Relaxed structures: Ba2SiO4

In Ba2SiO4, one Ba atom in 8 (7-fold site) was replaced by Sr or Lu. All runs used one cell of 28 atoms, in which the atoms and the lattice relaxed.

Sr substituting for Ba (7-fold site) in Ba2SiO4 (Pnma), 1 in 8, relaxed in r2SCAN:
28
Lattice="0 -5.7812 0 -7.4797 0 -0.0114 -0.0156 0 -10.1617" pbc="T T T"
O -5.177 -1.445 -9.487
Ba -4.917 -4.336 -9.353
Si -1.702 -4.336 -9.363
O -0.071 -4.336 -9.367
O -2.269 -5.67 -8.613
O -2.269 -3.001 -8.613
Ba -0.049 -1.445 -8.197
Ba -3.809 -1.445 -7.063
O -6.039 -5.669 -6.588
O -6.039 -3.003 -6.588
Si -5.439 -4.336 -5.856
O -3.813 -4.336 -5.866
Ba -1.239 -4.336 -5.918
O -1.442 -1.445 -5.743
O -6.01 -4.336 -4.309
O -3.758 -1.445 -4.313
Ba -6.312 -1.445 -4.218
Si -2.137 -1.445 -4.247
O -1.618 -2.795 -3.479
O -1.618 -0.096 -3.479
Sr -3.721 -4.336 -3.094
Ba -7.428 -4.336 -1.999
O -5.1 -2.79 -1.589
O -5.1 -0.1 -1.589
O -7.332 -1.445 -0.971
Si -5.706 -1.445 -0.88
Ba -2.498 -1.445 -0.918
O -2.321 -4.336 -0.723

Sr substituting for Ba (7-fold site) in Ba2SiO4 (Pnma), 1 in 8, relaxed in PBEsol:
28
Lattice="0 -5.7349 0 -7.4192 0 -0.0111 -0.0151 0 -10.0971" pbc="T T T"
O -5.131 -1.434 -9.405
Ba -4.867 -4.301 -9.308
Si -1.683 -4.301 -9.308
O -0.046 -4.301 -9.309
O -2.258 -5.642 -8.562
O -2.258 -2.96 -8.562
Ba -0.05 -1.434 -8.146
Ba -3.779 -1.434 -7.017
O -5.999 -5.641 -6.544
O -5.999 -2.961 -6.544
Ba -1.219 -4.301 -5.866
Si -5.392 -4.301 -5.815
O -3.758 -4.301 -5.828
O -1.425 -1.434 -5.729
O -5.967 -4.301 -4.262
O -3.75 -1.434 -4.284
Ba -6.271 -1.434 -4.201
Si -2.121 -1.434 -4.225
O -1.594 -2.79 -3.458
O -1.594 -0.078 -3.458
Sr -3.689 -4.301 -3.075
Ba -7.366 -4.301 -1.984
O -5.053 -2.785 -1.575
O -5.053 -0.082 -1.575
O -7.299 -1.434 -0.962
Si -5.666 -1.434 -0.869
Ba -2.484 -1.434 -0.904
O -2.307 -4.301 -0.74

Sr substituting for Ba (7-fold site) in Ba2SiO4 (Pnma), 1 in 8, relaxed in r2SCAN+rVV10:
28
Lattice="0 -5.7449 0 -7.4561 0 -0.0085 -0.0117 0 -10.096" pbc="T T T"
O -5.158 -1.436 -9.411
Ba -4.896 -4.309 -9.269
Si -1.703 -4.309 -9.306
O -0.074 -4.309 -9.287
O -2.279 -5.641 -8.563
O -2.279 -2.976 -8.563
Ba -0.058 -1.436 -8.15
Ba -3.805 -1.436 -7.009
O -6.029 -5.638 -6.545
O -6.029 -2.979 -6.545
Ba -1.22 -4.309 -5.893
Si -5.421 -4.309 -5.816
O -3.796 -4.309 -5.842
O -1.437 -1.436 -5.722
O -5.983 -4.309 -4.269
O -3.74 -1.436 -4.26
Ba -6.299 -1.436 -4.172
Si -2.118 -1.436 -4.222
O -1.589 -2.785 -3.462
O -1.589 -0.088 -3.462
Sr -3.695 -4.309 -3.076
Ba -7.392 -4.309 -1.977
O -5.075 -2.779 -1.575
O -5.075 -0.094 -1.575
O -7.311 -1.436 -0.969
Si -5.686 -1.436 -0.869
Ba -2.5 -1.436 -0.918
O -2.314 -4.309 -0.735

Sr substituting for Ba (7-fold site) in Ba2SiO4 (Pnma), 1 in 8, relaxed in HSE06:
28
Lattice="0 -5.7924 0 -7.4593 0 -0.0158 -0.0214 0 -10.1913" pbc="T T T"
O -5.161 -1.448 -9.531
Ba -4.907 -4.344 -9.42
Si -1.685 -4.344 -9.384
O -0.058 -4.344 -9.423
O -2.24 -5.679 -8.628
O -2.24 -3.01 -8.628
Ba -0.034 -1.448 -8.216
Ba -3.785 -1.448 -7.091
O -6.012 -5.679 -6.613
O -6.012 -3.01 -6.613
Si -5.425 -4.344 -5.876
O -3.801 -4.344 -5.859
Ba -1.252 -4.344 -5.911
O -1.435 -1.448 -5.743
O -3.764 -1.448 -4.36
O -6.015 -4.344 -4.336
Ba -6.291 -1.448 -4.264
Si -2.148 -1.448 -4.257
O -1.643 -2.796 -3.479
O -1.643 -0.1 -3.479
Sr -3.733 -4.344 -3.107
Ba -7.427 -4.344 -2.015
O -5.1 -2.794 -1.6
O -5.1 -0.102 -1.6
O -7.322 -1.448 -0.96
Si -5.698 -1.448 -0.889
Ba -2.482 -1.448 -0.908
O -2.317 -4.344 -0.706

Lu substituting for Ba (7-fold site) in Ba2SiO4 (Pnma), 1 in 8, relaxed in r2SCAN:
28
Lattice="0 -5.6707 0 -7.5445 0 -0.0273 -0.0375 0 -10.2517" pbc="T T T"
O -5.12 -1.418 -9.855
O -7.499 -4.253 -9.588
Ba -4.887 -4.253 -9.632
Si -1.573 -4.253 -9.338
O -2.015 -5.583 -8.506
O -2.015 -2.923 -8.506
Ba -7.379 -1.418 -8.369
Ba -3.79 -1.418 -7.173
O -6.06 -5.574 -6.615
O -6.06 -2.932 -6.615
Ba -1.352 -4.253 -5.978
Si -5.498 -4.253 -5.85
O -3.891 -4.253 -5.516
O -1.526 -1.418 -5.52
O -4.041 -1.418 -4.565
O -6.12 -4.253 -4.297
Ba -6.502 -1.418 -4.337
Si -2.482 -1.418 -4.179
O -2.169 -2.788 -3.309
O -2.169 -0.047 -3.309
Lu -3.959 -4.253 -3.235
Ba -0.119 -4.253 -2.037
O -4.97 -2.78 -1.86
O -4.97 -0.056 -1.86
O -7.21 -1.418 -1.356
Si -5.592 -1.418 -1.176
Ba -2.392 -1.418 -0.826
O -2.333 -4.253 -0.523

Lu substituting for Ba (7-fold site) in Ba2SiO4 (Pnma), 1 in 8, relaxed in PBEsol:
28
Lattice="0 -5.6352 0 -7.4833 0 -0.0359 -0.0492 0 -10.1801" pbc="T T T"
O -5.085 -1.409 -9.766
Ba -4.854 -4.226 -9.589
O -7.43 -4.226 -9.533
Si -1.574 -4.226 -9.275
O -2.019 -5.559 -8.435
O -2.019 -2.894 -8.435
Ba -7.335 -1.409 -8.322
Ba -3.777 -1.409 -7.122
O -6.04 -5.555 -6.577
O -6.04 -2.897 -6.577
Ba -1.335 -4.226 -5.954
Si -5.457 -4.226 -5.825
O -3.84 -4.226 -5.499
O -1.508 -1.409 -5.514
O -4.027 -1.409 -4.533
O -6.071 -4.226 -4.259
Ba -6.462 -1.409 -4.315
Si -2.456 -1.409 -4.159
O -2.132 -2.782 -3.285
O -2.132 -0.036 -3.285
Lu -3.924 -4.226 -3.218
Ba -0.119 -4.226 -2.017
O -4.929 -2.776 -1.846
O -4.929 -0.041 -1.846
O -7.182 -1.409 -1.347
Si -5.557 -1.409 -1.163
Ba -2.379 -1.409 -0.825
O -2.327 -4.226 -0.538

Lu substituting for Ba (7-fold site) in Ba2SiO4 (Pnma), 1 in 8, relaxed in r2SCAN+rVV10:
28
Lattice="0 -5.6517 0 -7.5026 0 -0.0204 -0.0284 0 -10.1496" pbc="T T T"
O -5.085 -1.413 -9.714
O -7.47 -4.239 -9.463
Ba -4.857 -4.239 -9.476
Si -1.591 -4.239 -9.266
O -2.055 -5.565 -8.447
O -2.055 -2.912 -8.447
Ba -7.368 -1.413 -8.276
Ba -3.778 -1.413 -7.101
O -6.022 -5.555 -6.559
O -6.022 -2.923 -6.559
Ba -1.311 -4.239 -5.91
Si -5.452 -4.239 -5.791
O -3.845 -4.239 -5.471
O -1.498 -1.413 -5.503
O -4.005 -1.413 -4.5
Ba -6.461 -1.413 -4.271
O -6.07 -4.239 -4.241
Si -2.439 -1.413 -4.151
O -2.113 -2.784 -3.289
O -2.113 -0.042 -3.289
Lu -3.906 -4.239 -3.178
Ba -0.091 -4.239 -2.013
O -4.934 -2.771 -1.822
O -4.934 -0.055 -1.822
O -7.176 -1.413 -1.317
Si -5.559 -1.413 -1.136
Ba -2.386 -1.413 -0.821
O -2.34 -4.239 -0.566
